Cubic Au3Zn from first principles

This crystal was built from Au3Cd (Pm-3m) by replacing Cd by Zn.

How was it computed?
VASP relaxed the cell in PBEsol, with PBE PAW potentials (Zn, Au), a 520 eV cutoff, Gaussian smearing of 0.1 eV. That geometry also served for r2SCAN (Quantum ESPRESSO). A copy was also relaxed with the machine-learned potential PET-OMat-S and PBE (Quantum ESPRESSO).

Computing times, on virtual CPUs of a shared server
Method | k-points | One run
PBEsol (VASP) | 9×9×9 | not given
PBE (Quantum ESPRESSO) | 9×9×9 | 64 s on 1 CPU
r2SCAN (Quantum ESPRESSO) | 9×9×9 | 3.4 min on 4 CPUs
PET-OMat-S | n/a | under 1 s on 1 CPU
One run is the wall time to compute the 4-atom cell from scratch, at fixed geometry with those k-points, plus any analysis of its bands, orbitals and charges, which differs between methods.

The density of states is a broadened average over interpolated bands, and can be 20% or more from the value at the Fermi level itself. The Fermi velocity is from interpolated bands, which at times puts it 10 to 20% too low.

Where are the atoms?
The crystal is cubic (Pm-3m). Its primitive cell in JSON:
{"lattice_angstrom": [[4.0212, 0.0, 0.0], [0.0, 4.0212, 0.0], [0.0, 0.0, 4.0212]], "species": ["Zn", "Au", "Au", "Au"], "fractional": [[0.0, 0.0, 0.0], [0.0, 0.5, 0.5], [0.5, 0.0, 0.5], [0.5, 0.5, 0.0]]}

What does the calculation predict?
Property | PBEsol | PET-OMat-S | r2SCAN | PBE
Formation energy (eV/atom) | −0.130 | −0.147 | n/a | −0.126
Volume per atom (Å³) | 16.26 | 17.18 | n/a | 17.13
Bulk modulus (GPa) | 159 | 125 | n/a | 130
Density of states at E_F (states/eV per atom) | 0.32 | n/a | 0.30 | 0.32
Shear modulus (GPa) | 22 | 17 | n/a | 18
Debye temperature from elasticity (K) | 153 | 137 | n/a | 139
Highest phonon at Γ (cm⁻¹) | 153 | 135 | n/a | 138
Mean Fermi velocity (10⁵ m/s) | 9.7 | n/a | 10.5 | 10.0

It has no band gap in PBEsol.

What is known of its stability?
At 0 K, PBEsol finds no imaginary vibration at the zone centre, though PET-OMat-S finds a vibration that is very soft or unstable.